Relaxed structures: ZnInF5

In ZnInF5, one F atom in 20 (site 1 of 3) was replaced by O, Cl or Se. All runs used one cell of 28 atoms, in which the atoms and the lattice relaxed.

ZnInF5 (C2/c), relaxed in r2SCAN+D3(BJ)-ATM:
{"group": "C2/c", "cell": {"a": 8.683, "b": 6.487, "c": 7.292, "beta": 113.98}, "sites": [["F", "4e", 0, 0.1173, 0.75], ["F", "8f", 0.0176, 0.3145, 0.462], ["F", "8f", 0.2461, 0.0442, 0.1343], ["In", "4e", 0, 0.4493, 0.75], ["Zn", "4a", 0, 0, 0]]}

ZnInF5 (C2/c), relaxed in HISS:
{"group": "C2/c", "cell": {"a": 8.71, "b": 6.489, "c": 7.323, "beta": 114.28}, "sites": [["F", "4e", 0, 0.1211, 0.75], ["F", "8f", 0.0142, 0.3153, 0.4598], ["F", "8f", 0.2476, 0.039, 0.1329], ["In", "4e", 0, 0.4511, 0.75], ["Zn", "4a", 0, 0, 0]]}

O substituting for F (site 1 of 3) in ZnInF5 (C2/c), 1 in 20, spin-polarized, relaxed in HSE06:
28
Lattice="0 -6.5196 0 1.3559 3.2598 6.7245 -8.7837 0 0.0307" pbc="T T T"
Zn -0.002 0 -0.001
F -4.633 -5.335 0.271
F -0.261 -2.046 0.27
F -2.623 -3.516 0.924
F -7.015 -0.268 0.921
In -0.759 -3.582 1.685
O -5.151 -2.49 1.7
In -5.151 -0.295 1.7
F -0.759 0.77 1.685
F -7.679 -3.516 2.476
F -3.286 -0.268 2.48
F -1.257 -2.046 3.1
F -5.668 1.184 3.13
Zn -5.913 -3.26 3.394
Zn -1.516 0 3.371
F -1.752 -4.462 3.608
F -6.202 -1.221 3.729
F -4.102 -2.983 4.218
F 0.233 0.281 4.285
In -2.257 -2.946 5.033
F -6.657 -4.044 5.072
F -2.289 -0.784 5.053
In -6.689 0.314 5.092
F -0.395 -2.979 5.809
F -4.843 0.277 5.907
F -2.744 2.039 6.396
F -7.193 -1.202 6.518
Zn -3.033 0 6.731

O substituting for F (site 1 of 3) in ZnInF5 (C2/c), 1 in 20, spin-polarized, relaxed in PBEsol:
28
Lattice="0 -6.5147 0 1.3543 3.2574 6.6103 -8.8014 0 0.0366" pbc="T T T"
Zn -4.412 -3.271 0.066
F -0.238 -2.031 0.247
F -4.656 -5.342 0.253
F -2.599 -3.552 0.844
F -7.042 -0.238 0.915
In -0.762 -3.587 1.657
O -5.162 -2.526 1.675
In -5.162 -0.365 1.675
F -0.762 0.75 1.657
F -3.283 -0.238 2.436
F -7.726 -3.552 2.507
F -1.285 -2.031 3.068
F -5.669 1.173 3.098
Zn -5.912 -3.271 3.285
Zn -1.53 0.013 3.326
F -1.771 -4.457 3.546
F -6.188 -1.229 3.664
F -4.114 -2.959 4.089
F 0.225 0.275 4.214
F -6.641 -3.999 4.971
In -2.271 -2.919 4.96
F -2.329 -0.742 4.991
In -6.699 0.339 5.002
F -0.394 -2.982 5.711
F -4.857 0.298 5.873
F -2.783 2.028 6.297
F -7.2 -1.2 6.415
Zn -7.44 -3.245 6.636

O substituting for F (site 1 of 3) in ZnInF5 (C2/c), 1 in 20, spin-polarized, relaxed in r2SCAN:
28
Lattice="0 -6.5047 0 1.3734 3.2523 6.6726 -8.7354 0 -0.0021" pbc="T T T"
Zn -4.371 -3.257 0
F -4.62 -5.323 0.243
F -0.27 -2.037 0.252
F -2.614 -3.532 0.907
F -6.987 -0.293 0.892
In -0.749 -3.584 1.668
O -5.116 -2.524 1.667
In -5.116 -0.326 1.667
F -0.749 0.753 1.668
F -7.618 -3.532 2.427
F -3.246 -0.293 2.442
F -1.227 -2.037 3.083
F -5.612 1.182 3.091
Zn -5.861 -3.257 3.334
Zn -1.499 0.004 3.338
F -1.747 -4.453 3.569
F -6.161 -1.216 3.648
F -4.074 -2.949 4.172
F 0.234 0.301 4.25
F -6.597 -4.008 4.999
In -2.226 -2.921 4.992
F -2.262 -0.755 5.007
In -6.633 0.331 5.015
F -0.357 -2.951 5.758
F -4.785 0.303 5.834
F -7.112 -1.201 6.438
F -2.698 2.036 6.358
Zn -7.36 -3.248 6.668

O substituting for F (site 1 of 3) in ZnInF5 (C2/c), 1 in 20, spin-polarized, relaxed in r2SCAN+D3(BJ)-ATM:
28
Lattice="0 -6.492 0 1.3757 3.246 6.6675 -8.7094 0 -0.0104" pbc="T T T"
Zn -4.36 -3.252 -0.004
F -4.615 -5.313 0.236
F -0.279 -2.033 0.25
F -2.612 -3.53 0.912
F -6.968 -0.302 0.888
In -0.745 -3.576 1.666
O -5.099 -2.523 1.66
In -5.099 -0.329 1.66
F -0.745 0.752 1.666
F -7.587 -3.53 2.409
F -3.23 -0.302 2.433
F -1.21 -2.033 3.081
F -5.584 1.179 3.085
Zn -5.839 -3.252 3.325
Zn -1.492 0.004 3.333
F -1.748 -4.444 3.563
F -6.149 -1.214 3.633
F -4.063 -2.936 4.175
F 0.233 0.312 4.25
F -6.575 -3.999 4.987
In -2.214 -2.915 4.987
F -2.248 -0.753 5.001
In -6.609 0.331 5.002
F -0.346 -2.934 5.749
F -4.76 0.31 5.813
F -7.076 -1.198 6.426
F -2.674 2.032 6.355
Zn -7.331 -3.242 6.655

O substituting for F (site 1 of 3) in ZnInF5 (C2/c), 1 in 20, spin-polarized, relaxed in HISS:
28
Lattice="0 -6.4915 0 1.353 3.2457 6.6844 -8.7374 0 0.025" pbc="T T T"
Zn -0.001 -6.491 0
F -4.605 -5.314 0.267
F -0.254 -2.04 0.27
F -2.606 -3.498 0.91
F -6.976 -0.261 0.908
In -0.754 -3.57 1.674
O -5.123 -2.477 1.687
In -5.123 -0.298 1.687
F -0.754 0.77 1.674
F -7.639 -3.498 2.463
F -3.269 -0.261 2.466
F -1.254 -2.04 3.078
F -5.64 1.177 3.106
Zn -1.506 0.001 3.349
Zn -5.88 -3.246 3.372
F -1.739 -4.439 3.587
F -6.163 -1.212 3.7
F -4.081 -2.977 4.194
F 0.235 0.275 4.256
F -6.62 -4.029 5.038
In -2.242 -2.929 5.002
F -2.273 -0.783 5.02
In -6.65 0.317 5.056
F -0.39 -2.971 5.777
F -4.811 0.269 5.864
F -2.729 2.034 6.358
F -7.154 -1.193 6.471
Zn -3.012 0 6.686

Cl substituting for F (site 1 of 3) in ZnInF5 (C2/c), 1 in 20, relaxed in HSE06:
28
Lattice="0 -6.5014 0 1.1974 3.2507 6.9969 -8.8473 0 0.2503" pbc="T T T"
Zn -0.051 0 0.055
F -4.581 -5.358 0.283
F -0.218 -1.998 0.427
F -2.582 -3.586 0.828
F -7.085 0.037 1.121
In -0.807 -3.566 1.781
F -0.807 0.736 1.781
Cl -5.23 -2.414 1.906
In -5.23 0.038 1.906
F -3.376 0.037 2.69
F -7.878 -3.586 2.983
F -1.395 -1.998 3.134
Zn -1.563 0 3.506
F -5.88 1.143 3.528
F -1.815 -4.403 3.665
Zn -6.163 -3.272 3.961
F -6.599 -1.386 4.391
F -4.29 -3.104 4.644
F 0.058 0.325 4.594
In -2.34 -3.017 5.174
F -2.427 -0.891 5.173
In -6.923 0.234 5.634
F -6.836 2.36 5.635
F -0.474 -2.926 5.964
F -4.973 0.147 6.165
F -2.664 1.865 6.417
Zn -3.1 -0.022 6.847
F -7.448 -1.152 7.144

Cl substituting for F (site 1 of 3) in ZnInF5 (C2/c), 1 in 20, relaxed in PBEsol:
28
Lattice="0 -6.4863 0 1.2277 3.2431 6.9348 -8.8062 0 0.2029" pbc="T T T"
Zn -0.048 0 0.043
F -4.568 -5.333 0.243
F -0.21 -2.007 0.388
F -2.563 -3.602 0.79
F -7.061 -0.013 1.099
In -0.794 -3.573 1.759
F -0.794 0.711 1.759
Cl -5.197 -2.462 1.86
In -5.197 -0.001 1.86
F -3.333 -0.013 2.622
F -7.831 -3.602 2.931
F -1.378 -2.007 3.13
Zn -1.54 0 3.476
F -5.825 1.153 3.478
F -1.826 -4.416 3.627
Zn -6.109 -3.25 3.871
F -6.537 -1.344 4.227
F -4.264 -3.07 4.6
F 0.066 0.349 4.562
In -2.311 -2.99 5.135
F -2.401 -0.848 5.117
In -6.855 0.253 5.52
F -6.765 2.395 5.539
F -0.426 -2.894 5.891
F -4.902 0.173 6.055
F -2.629 1.899 6.429
Zn -3.058 -0.007 6.785
F -7.34 -1.173 7.029

Cl substituting for F (site 1 of 3) in ZnInF5 (C2/c), 1 in 20, relaxed in r2SCAN:
28
Lattice="0 -6.4755 0 1.2219 3.2377 6.9295 -8.7855 0 0.2064" pbc="T T T"
Zn -0.05 0.007 0.043
F -4.55 -5.339 0.233
F -0.21 -1.997 0.405
F -2.548 -3.612 0.767
F -7.045 0.003 1.106
In -0.793 -3.567 1.758
F -0.793 0.711 1.758
Cl -5.185 -2.463 1.861
In -5.185 0.008 1.861
F -3.326 0.003 2.617
F -7.823 -3.612 2.956
F -1.375 -1.997 3.112
Zn -1.536 0.007 3.473
F -5.821 1.137 3.49
F -1.831 -4.397 3.617
Zn -6.105 -3.249 3.886
F -6.551 -1.355 4.253
F -4.265 -3.077 4.614
F 0.058 0.361 4.572
In -2.307 -2.98 5.127
F -2.403 -0.85 5.097
In -6.842 0.257 5.525
F -6.746 2.388 5.555
F -0.421 -2.877 5.874
F -4.884 0.161 6.038
F -2.598 1.883 6.4
Zn -3.044 -0.011 6.767
F -7.318 -1.159 7.035

Cl substituting for F (site 1 of 3) in ZnInF5 (C2/c), 1 in 20, relaxed in r2SCAN+D3(BJ)-ATM:
28
Lattice="0 -6.4651 0 1.2243 3.2326 6.9116 -8.7635 0 0.199" pbc="T T T"
Zn -0.051 0.009 0.042
F -4.543 -5.333 0.224
F -0.214 -1.993 0.402
F -2.539 -3.619 0.755
F -7.031 -0.007 1.107
In -0.789 -3.56 1.753
F -0.789 0.711 1.753
Cl -5.171 -2.471 1.852
In -5.171 -0.001 1.852
F -3.311 -0.007 2.598
F -7.803 -3.619 2.949
F -1.365 -1.993 3.103
Zn -1.528 0.009 3.463
F -5.799 1.132 3.481
F -1.838 -4.389 3.606
Zn -6.088 -3.242 3.87
F -6.539 -1.347 4.218
F -4.257 -3.067 4.608
F 0.055 0.372 4.569
In -2.3 -2.972 5.118
F -2.399 -0.844 5.077
In -6.818 0.26 5.498
F -6.719 2.389 5.539
F -0.41 -2.86 5.848
F -4.861 0.166 6.009
F -2.579 1.885 6.398
Zn -3.03 -0.01 6.747
F -7.28 -1.157 7.01

Cl substituting for F (site 1 of 3) in ZnInF5 (C2/c), 1 in 20, relaxed in HISS:
28
Lattice="0 -6.4745 0 1.1983 3.2373 6.9499 -8.7998 0 0.2394" pbc="T T T"
Zn -0.05 0.005 0.053
F -4.544 -5.352 0.267
F -0.214 -1.988 0.428
F -2.57 -3.571 0.82
F -7.042 0.049 1.098
In -0.8 -3.552 1.767
F -0.8 0.736 1.767
Cl -5.2 -2.401 1.887
In -5.2 0.032 1.887
F -3.359 0.049 2.676
F -7.831 -3.571 2.954
F -1.387 -1.988 3.107
Zn -1.551 0.005 3.481
F -5.856 1.123 3.507
F -1.795 -4.376 3.639
Zn -6.128 -3.26 3.928
F -6.558 -1.384 4.362
F -4.264 -3.1 4.601
F 0.065 0.32 4.558
In -2.325 -2.998 5.141
F -2.41 -0.887 5.133
In -6.877 0.239 5.584
F -6.793 2.35 5.591
F -0.468 -2.917 5.926
F -4.939 0.137 6.123
F -2.644 1.853 6.362
Zn -3.074 -0.023 6.796
F -7.407 -1.139 7.085

Se substituting for F (site 1 of 3) in ZnInF5 (C2/c), 1 in 20, spin-polarized, relaxed in HSE06:
28
Lattice="0 -6.526 0 1.1771 3.263 7.0535 -8.9171 0 0.2962" pbc="T T T"
Zn -0.053 0.032 0.076
F -4.554 -5.468 0.249
F -0.205 -1.95 0.487
F -2.598 -3.6 0.853
F -7.132 0.17 1.11
In -0.82 -3.542 1.8
F -0.82 0.76 1.8
Se -5.279 -2.499 1.949
In -5.279 0.082 1.949
F -3.426 0.17 2.787
F -7.96 -3.6 3.044
F -1.435 -1.95 3.114
Zn -1.588 0.032 3.524
F -6.004 1.058 3.648
F -1.783 -4.363 3.679
Zn -6.256 -3.333 4.088
F -4.292 -3.12 4.621
F -6.734 -1.494 4.627
F 0.024 0.329 4.632
In -2.354 -3.045 5.232
F -2.466 -0.924 5.201
In -7.026 0.218 5.719
F -6.915 2.339 5.75
F -0.488 -2.934 6.023
F -5.089 0.143 6.329
F -2.646 1.769 6.324
Zn -3.124 -0.07 6.863
F -7.597 -1.1 7.272

Se substituting for F (site 1 of 3) in ZnInF5 (C2/c), 1 in 20, spin-polarized, relaxed in PBEsol:
28
Lattice="0 -6.5063 0 1.1902 3.2531 6.9557 -8.935 0 0.2789" pbc="T T T"
Zn -0.046 0.023 0.059
F -4.584 -5.435 0.208
F -0.193 -1.979 0.429
F -2.583 -3.617 0.803
F -7.161 0.142 1.114
In -0.819 -3.569 1.774
F -0.819 0.705 1.774
Se -5.287 -2.522 1.913
In -5.287 0.055 1.913
F -3.413 0.142 2.713
F -7.991 -3.617 3.024
F -1.446 -1.979 3.119
Zn -1.592 0.023 3.489
F -1.799 -4.396 3.621
F -5.989 1.072 3.618
Zn -6.267 -3.304 3.99
F -4.274 -3.055 4.459
F -6.699 -1.449 4.515
F 0.022 0.33 4.583
In -2.349 -3.007 5.142
F -2.484 -0.867 5.127
In -7.034 0.246 5.64
F -6.899 2.386 5.656
F -0.471 -2.923 5.92
F -5.109 0.198 6.323
F -2.684 1.804 6.267
Zn -3.117 -0.051 6.792
F -7.585 -1.143 7.161

Se substituting for F (site 1 of 3) in ZnInF5 (C2/c), 1 in 20, spin-polarized, relaxed in r2SCAN:
28
Lattice="0 -6.4916 0 1.1906 3.2458 6.9833 -8.8769 0 0.2696" pbc="T T T"
Zn -0.049 -6.453 0.057
F -4.527 -5.449 0.193
F -0.189 -1.954 0.461
F -2.563 -3.629 0.782
F -7.106 0.168 1.104
In -0.812 -3.548 1.78
F -0.812 0.716 1.78
Se -5.25 -2.516 1.914
In -5.25 0.077 1.914
F -3.394 0.168 2.724
F -7.938 -3.629 3.046
F -1.435 -1.954 3.098
Zn -1.575 0.039 3.502
F -1.801 -4.36 3.621
F -5.973 1.043 3.635
Zn -6.225 -3.303 4.021
F -6.723 -1.474 4.544
F -4.276 -3.096 4.561
F 0.011 0.361 4.622
F -2.47 -0.878 5.119
In -2.33 -3.002 5.167
In -6.98 0.243 5.645
F -6.84 2.368 5.693
F -0.444 -2.884 5.921
F -5.035 0.15 6.251
F -2.587 1.772 6.268
Zn -3.085 -0.057 6.791
F -7.51 -1.114 7.19

Se substituting for F (site 1 of 3) in ZnInF5 (C2/c), 1 in 20, spin-polarized, relaxed in r2SCAN+D3(BJ)-ATM:
28
Lattice="0 -6.4791 0 1.1903 3.2396 6.9661 -8.8557 0 0.2657" pbc="T T T"
Zn -0.051 -6.439 0.055
F -4.519 -5.441 0.185
F -0.191 -1.95 0.459
F -2.554 -3.636 0.772
F -7.092 0.166 1.106
In -0.809 -3.543 1.775
F -0.809 0.712 1.775
Se -5.237 -2.518 1.908
In -5.237 0.073 1.908
F -3.382 0.166 2.709
F -7.92 -3.636 3.043
F -1.428 -1.95 3.09
Zn -1.568 0.04 3.494
F -1.806 -4.351 3.61
F -5.956 1.038 3.63
Zn -6.21 -3.295 4.009
F -6.72 -1.468 4.518
F -4.268 -3.09 4.554
F 0.005 0.374 4.622
F -2.471 -0.871 5.099
In -2.323 -2.994 5.155
In -6.962 0.246 5.626
F -6.814 2.368 5.682
F -0.434 -2.866 5.894
F -5.016 0.149 6.227
F -2.564 1.772 6.263
Zn -3.074 -0.056 6.772
F -7.479 -1.112 7.172

Se substituting for F (site 1 of 3) in ZnInF5 (C2/c), 1 in 20, spin-polarized, relaxed in HISS:
28
Lattice="0 -6.4951 0 1.1739 3.2476 7.018 -8.8583 0 0.289" pbc="T T T"
Zn -0.051 -6.452 0.076
F -4.506 -5.47 0.233
F -0.198 -1.926 0.504
F -2.58 -3.59 0.837
F -7.077 0.198 1.094
In -0.814 -3.517 1.791
F -0.814 0.769 1.791
Se -5.243 -2.486 1.935
In -5.243 0.078 1.935
F -3.409 0.198 2.776
F -7.906 -3.59 3.034
F -1.43 -1.926 3.077
Zn -1.577 0.043 3.505
F -5.98 1.025 3.638
F -1.768 -4.323 3.659
Zn -6.215 -3.323 4.068
F -4.273 -3.131 4.616
F -6.703 -1.503 4.608
F 0.025 0.331 4.606
In -2.342 -3.03 5.217
F -2.452 -0.926 5.163
In -6.971 0.217 5.671
F -6.86 2.321 5.726
F -0.478 -2.917 5.993
F -5.04 0.117 6.272
F -2.609 1.745 6.28
Zn -3.097 -0.076 6.82
F -7.544 -1.075 7.229
